Relaxed structures: La2ScNb

In La2ScNb, every Nb atom was replaced by V, Cr, Mo or Ta. Each began in the structure of La2ScNb, and the atoms and the lattice relaxed within its symmetry.

La2ScNb (Pmm2), unstable to distortion according to a learned potential, relaxed in LDA (VASP):
{"group": "Pmm2", "cell": {"a": 3.143, "b": 5.379, "c": 5.805}, "sites": [["La", "1b", 0, 0.5, 0.7069], ["La", "1d", 0.5, 0.5, 0.1699], ["Nb", "1a", 0, 0, 0.991], ["Sc", "1c", 0.5, 0, 0.4655]]}

La2ScV (Pmm2), held on the lattice of La2ScNb, spin-polarized, relaxed in LDA (VASP):
{"group": "Pmm2", "cell": {"a": 3.145, "b": 5.383, "c": 5.797}, "sites": [["La", "1b", 0, 0.5, 0.7143], ["La", "1d", 0.5, 0.5, 0.1701], ["Sc", "1c", 0.5, 0, 0.4765], ["V", "1a", 0, 0, 0.9725]]}
